Relaxed structures: Mg2Si

Biaxial strain was applied to Mg2Si in the (001) plane. Positive strain is tensile. The atoms and the rest of the lattice relaxed, so that the only stress is the imposed one.

Mg2Si (Fm-3m), -0.75% biaxial strain in the (001) plane, relaxed in r2SCAN (VASP):
{"group": "I4/mmm", "cell": {"a": 4.441, "c": 6.346}, "sites": [["Mg", "4d", 0, 0.5, 0.25], ["Si", "2a", 0, 0, 0]]}

Mg2Si (Fm-3m), -0.75% biaxial strain in the (001) plane, relaxed in PBEsol (Quantum ESPRESSO):
{"group": "I4/mmm", "cell": {"a": 4.438, "c": 6.344}, "sites": [["Mg", "4d", 0, 0.5, 0.25], ["Si", "2a", 0, 0, 0]]}

Mg2Si (Fm-3m), -0.75% biaxial strain in the (001) plane, relaxed in LDA (GPAW):
{"group": "I4/mmm", "cell": {"a": 4.39, "c": 6.277}, "sites": [["Mg", "4d", 0, 0.5, 0.25], ["Si", "2a", 0, 0, 0]]}

Mg2Si (Fm-3m), -0.75% biaxial strain in the (001) plane, relaxed in PBEsol+D3(BJ) (SIESTA):
{"group": "I4/mmm", "cell": {"a": 4.411, "c": 6.308}, "sites": [["Mg", "4d", 0, 0.5, 0.25], ["Si", "2a", 0, 0, 0]]}

Mg2Si (Fm-3m), -1.5% biaxial strain in the (001) plane, relaxed in r2SCAN (VASP):
{"group": "I4/mmm", "cell": {"a": 4.407, "c": 6.364}, "sites": [["Mg", "4d", 0, 0.5, 0.25], ["Si", "2a", 0, 0, 0]]}

Mg2Si (Fm-3m), -1.5% biaxial strain in the (001) plane, relaxed in PBEsol (Quantum ESPRESSO):
{"group": "I4/mmm", "cell": {"a": 4.405, "c": 6.365}, "sites": [["Mg", "4d", 0, 0.5, 0.25], ["Si", "2a", 0, 0, 0]]}

Mg2Si (Fm-3m), -1.5% biaxial strain in the (001) plane, relaxed in LDA (GPAW):
{"group": "I4/mmm", "cell": {"a": 4.357, "c": 6.298}, "sites": [["Mg", "4d", 0, 0.5, 0.25], ["Si", "2a", 0, 0, 0]]}

Mg2Si (Fm-3m), -1.5% biaxial strain in the (001) plane, relaxed in PBEsol+D3(BJ) (SIESTA):
{"group": "I4/mmm", "cell": {"a": 4.378, "c": 6.331}, "sites": [["Mg", "4d", 0, 0.5, 0.25], ["Si", "2a", 0, 0, 0]]}

Mg2Si (Fm-3m), -2.25% biaxial strain in the (001) plane, relaxed in r2SCAN (VASP):
{"group": "I4/mmm", "cell": {"a": 4.374, "c": 6.384}, "sites": [["Mg", "4d", 0, 0.5, 0.25], ["Si", "2a", 0, 0, 0]]}

Mg2Si (Fm-3m), -2.25% biaxial strain in the (001) plane, relaxed in PBEsol (Quantum ESPRESSO):
{"group": "I4/mmm", "cell": {"a": 4.371, "c": 6.386}, "sites": [["Mg", "4d", 0, 0.5, 0.25], ["Si", "2a", 0, 0, 0]]}

Mg2Si (Fm-3m), -2.25% biaxial strain in the (001) plane, relaxed in LDA (GPAW):
{"group": "I4/mmm", "cell": {"a": 4.324, "c": 6.32}, "sites": [["Mg", "4d", 0, 0.5, 0.25], ["Si", "2a", 0, 0, 0]]}

Mg2Si (Fm-3m), -2.25% biaxial strain in the (001) plane, relaxed in PBEsol+D3(BJ) (SIESTA):
{"group": "I4/mmm", "cell": {"a": 4.345, "c": 6.353}, "sites": [["Mg", "4d", 0, 0.5, 0.25], ["Si", "2a", 0, 0, 0]]}

Mg2Si (Fm-3m), -2.25% biaxial strain in the (001) plane, other dimensions held, relaxed in r2SCAN (VASP):
{"group": "I4/mmm", "cell": {"a": 4.374, "c": 6.328}, "sites": [["Mg", "4d", 0, 0.5, 0.25], ["Si", "2a", 0, 0, 0]]}

Mg2Si (Fm-3m), -2.25% biaxial strain in the (001) plane, other dimensions held, relaxed in PBEsol (Quantum ESPRESSO):
{"group": "I4/mmm", "cell": {"a": 4.371, "c": 6.324}, "sites": [["Mg", "4d", 0, 0.5, 0.25], ["Si", "2a", 0, 0, 0]]}
